Computed properties of Ni3Pd (Imm2)

This crystal was derived from Co3Pd (Imm2; itself made from Co by substitution) by replacing Co by Ni.

VASP relaxed the cell in PBEsol, with PBE PAW potentials (Ni, Pd), a 500 eV cutoff, Gaussian smearing of 0.1 eV. That geometry also served for r2SCAN (VASP). A copy was also relaxed with the machine-learned potential MACE-MPA-0.

Computing times, on virtual CPUs of a shared Intel Xeon server
Method | k-points | One run
PBEsol (VASP) | 14×14×14 | 2.8 min on 4 CPUs
r2SCAN (VASP) | 14×14×14 | 21 min on 4 CPUs
MACE-MPA-0 | n/a | under 1 s on 1 CPU
One run is the wall time to compute the 4-atom cell from scratch, at fixed geometry with those k-points, plus any analysis of its bands, orbitals and charges, which differs between methods.

The Fermi velocity is from interpolated bands, which at times puts it 10 to 20% too low. The density of states is a broadened average over interpolated bands, and can be 20% or more from the value at the Fermi level itself. Bulk Ni3Pd was computed with parallel spins. At its relaxed geometry under PBEsol, one antiparallel start ends about 60 meV per magnetic atom higher, and no other order was tried.

The crystal is orthorhombic (Imm2). Its primitive cell in POSCAR format:
Ni3Pd
1.0
-2.5749 0 0
0 0 -4.3503
1.2875 -4.1403 -2.1752
Ni Pd
3 1
Direct
0.2441 0.4306 0.4882
0.5 0.8274 0
0.7559 0.9188 0.5118
0 0.3232 0

At 0 K, MACE-MPA-0 finds no imaginary vibration in a supercell of 64 atoms. In PBEsol it is unstable against its elements.

Property | PBEsol | MACE-MPA-0 | r2SCAN
Formation energy (eV/atom) | 0.081 | 0.070 | n/a
Spin moment per atom (μB) | 0.56 | n/a | 0.65
Volume per atom (Å³) | 11.59 | 12.17 | n/a
Bulk modulus (GPa) | n/a | 190 | n/a
Density of states at E_F (states/eV per atom) | 1.95 | n/a | 1.16
Mean Fermi velocity (10⁵ m/s) | 1.9 | n/a | 2.6

It has no band gap in PBEsol, and the states at the Fermi level are mainly Ni d.